Relaxed structures: Cs2PbO3

Hydrostatic pressure was applied to Cs2PbO3. The atoms and the lattice relaxed at each pressure.

Cs2PbO3 (Cmc21), relaxed in TPSS (VASP):
{"group": "Cmc2_1", "cell": {"a": 11.542, "b": 7.857, "c": 6.18}, "sites": [["Cs", "8b", 0.1623, 0.3541, 0.2561], ["O", "4a", 0, 0.3508, 0.6923], ["O", "8b", 0.1242, 0.0121, 0.9894], ["Pb", "4a", 0, 0.0893, 0.7336]]}

Cs2PbO3 (Cmc21), relaxed in PBEsol+D3 (SIESTA):
{"group": "Cmc2_1", "cell": {"a": 11.134, "b": 7.672, "c": 6.053}, "sites": [["Cs", "8b", 0.1626, 0.3514, 0.2509], ["O", "4a", 0, 0.3596, 0.6965], ["O", "8b", 0.1293, 0.0108, 0.9913], ["Pb", "4a", 0, 0.093, 0.736]]}

Cs2PbO3 (Cmc21), at 1 GPa, relaxed in PBEsol (VASP):
{"group": "Cmc2_1", "cell": {"a": 11.214, "b": 7.666, "c": 6.048}, "sites": [["Cs", "8b", 0.1626, 0.3545, 0.2515], ["O", "4a", 0, 0.3557, 0.6968], ["O", "8b", 0.1267, 0.0109, 0.9908], ["Pb", "4a", 0, 0.0913, 0.7355]]}

Cs2PbO3 (Cmc21), at 1 GPa, relaxed in TPSS (VASP):
{"group": "Cmc2_1", "cell": {"a": 11.405, "b": 7.792, "c": 6.133}, "sites": [["Cs", "8b", 0.1626, 0.3537, 0.2526], ["O", "4a", 0, 0.3538, 0.6975], ["O", "8b", 0.1256, 0.0106, 0.9899], ["Pb", "4a", 0, 0.0905, 0.7346]]}

Cs2PbO3 (Cmc21), at 1 GPa, relaxed in PBEsol+D3 (SIESTA):
{"group": "Cmc2_1", "cell": {"a": 11.044, "b": 7.631, "c": 6.015}, "sites": [["Cs", "8b", 0.1627, 0.3506, 0.2487], ["O", "4a", 0, 0.3615, 0.7], ["O", "8b", 0.1303, 0.0097, 0.9915], ["Pb", "4a", 0, 0.094, 0.7367]]}

Cs2PbO3 (Cmc21), at 2 GPa, relaxed in PBEsol (VASP):
{"group": "Cmc2_1", "cell": {"a": 11.116, "b": 7.622, "c": 6.009}, "sites": [["Cs", "8b", 0.1628, 0.3537, 0.2494], ["O", "4a", 0, 0.3579, 0.7003], ["O", "8b", 0.1277, 0.0098, 0.9909], ["Pb", "4a", 0, 0.0923, 0.7361]]}

Cs2PbO3 (Cmc21), at 2 GPa, relaxed in TPSS (VASP):
{"group": "Cmc2_1", "cell": {"a": 11.287, "b": 7.745, "c": 6.088}, "sites": [["Cs", "8b", 0.1627, 0.3529, 0.2481], ["O", "4a", 0, 0.3564, 0.7055], ["O", "8b", 0.1269, 0.0083, 0.9898], ["Pb", "4a", 0, 0.0917, 0.7356]]}

Cs2PbO3 (Cmc21), at 2 GPa, relaxed in PBEsol+D3 (SIESTA):
{"group": "Cmc2_1", "cell": {"a": 10.955, "b": 7.601, "c": 5.976}, "sites": [["Cs", "8b", 0.1627, 0.3496, 0.2459], ["O", "4a", 0, 0.3634, 0.7066], ["O", "8b", 0.1312, 0.0077, 0.9909], ["Pb", "4a", 0, 0.0949, 0.7369]]}

Cs2PbO3 (Cmc21), at 4 GPa, relaxed in PBEsol (VASP):
{"group": "Cmc2_1", "cell": {"a": 10.956, "b": 7.547, "c": 5.939}, "sites": [["Cs", "8b", 0.1629, 0.3521, 0.2467], ["O", "4a", 0, 0.3615, 0.7048], ["O", "8b", 0.1294, 0.0081, 0.9909], ["Pb", "4a", 0, 0.0941, 0.7369]]}

Cs2PbO3 (Cmc21), at 4 GPa, relaxed in TPSS (VASP):
{"group": "Cmc2_1", "cell": {"a": 11.094, "b": 7.661, "c": 6.008}, "sites": [["Cs", "8b", 0.1629, 0.3514, 0.2437], ["O", "4a", 0, 0.3604, 0.7146], ["O", "8b", 0.1289, 0.0056, 0.9893], ["Pb", "4a", 0, 0.0936, 0.7364]]}

Cs2PbO3 (Cmc21), at 4 GPa, relaxed in PBEsol+D3 (SIESTA):
{"group": "Cmc2_1", "cell": {"a": 10.808, "b": 7.54, "c": 5.908}, "sites": [["Cs", "8b", 0.1627, 0.3477, 0.2424], ["O", "4a", 0, 0.3668, 0.7156], ["O", "8b", 0.1328, 0.005, 0.9898], ["Pb", "4a", 0, 0.0967, 0.7371]]}
